Trigonal CsLaSSe from first principles

The starting structure is a calculated one from the Open Quantum Materials Database.

We optimised the atoms and lattice with plane-wave r2SCAN in our DFT code, keeping the symmetry. For comparison we relaxed it with the hybrid HSE06 (VASP) and PBEsol (VASP).

Computing times, on virtual CPUs of a shared AMD EPYC server
Method | k-points | One run
r2SCAN (our DFT code) | 7×7×7 | 43 s on 1 CPU
PBEsol (VASP) | 7×7×7 | not given
r2SCAN+SOC (our DFT code) | 7×7×7 | 1.8 min on 1 CPU
r2SCANh (our DFT code) | 4×4×4 | 80 s on 1 CPU
HSE06 (VASP) | 4×4×4 | not given
RPA@r2SCAN (VASP) | n/a | not given
One run is the wall time to compute the 4-atom cell from scratch, at fixed geometry with those k-points, plus any analysis of its bands, orbitals and charges, which differs between methods. Semilocal runs correct the energies, forces and stresses of r2SCANh (our DFT code) and HSE06 (VASP) for a coarse k-mesh, and a single run's time leaves them out. The RPA's time for a cell covers about twenty starts of its program, on the primitive cell and several k-meshes, which count as one run.

The formation energy's elemental references include the S8 molecule. For the thermal conductivity, force constants were fitted to randomly displaced supercells, with k-meshes of their own, for the phonons' Boltzmann equation with three-phonon, four-phonon and isotope scattering. The crystal is perfect, ordered and at its 0 K volume, and conduction and scattering by electrons are left out. With r2SCAN or PBEsol, half of about 90 measured crystals came within a fifth and nine in ten within a factor of 2, not counting the softest and most anharmonic, for which no value is given. A random alloy can conduct several times less than an ordered one, and tens of times less if its masses differ widely. A learned potential lacks long-range dipole forces, and is typically 10 to 25% from DFT. The HSE06 k-mesh is coarse, which can put its gap about 0.05 eV off.

Property | r2SCAN | HSE06 | PBEsol
Band gap (eV) | 2.63 | 3.08 | 2.13
Formation energy (eV/atom) | −2.145 | −2.038 | −1.846
Volume per atom (Å³) | 34.65 | 34.43 | 33.17
Mean lattice thermal conductivity at 300 K (W/(m K)) | 2.14 | n/a | 2.04
Mean static permittivity | n/a | n/a | 13.1

In r2SCAN the gap is indirect; the valence edge is mainly Se p and S p; the conduction edge is mainly La d.

At 0 K, r2SCAN finds no imaginary vibration at the zone centre. The RPA's numerical error is about 5 meV per atom in a crystal with a clear gap and 15 in one without, or at times three times that, so it doesn't resolve smaller differences. In RPA@r2SCAN (VASP), at the r2SCAN geometry, this crystal's formation energy from the elements is −2.096 eV/atom.

The crystal is trigonal, R3m (No. 160, hexagonal axes), with a = 4.409 Å, c = 24.696 Å. Its sites are S 3a (0, 0, 0.2302); Se 3a (0, 0, 0.7705); Cs 3a (0, 0, 0.9996); La 3a (0, 0, 0.5042).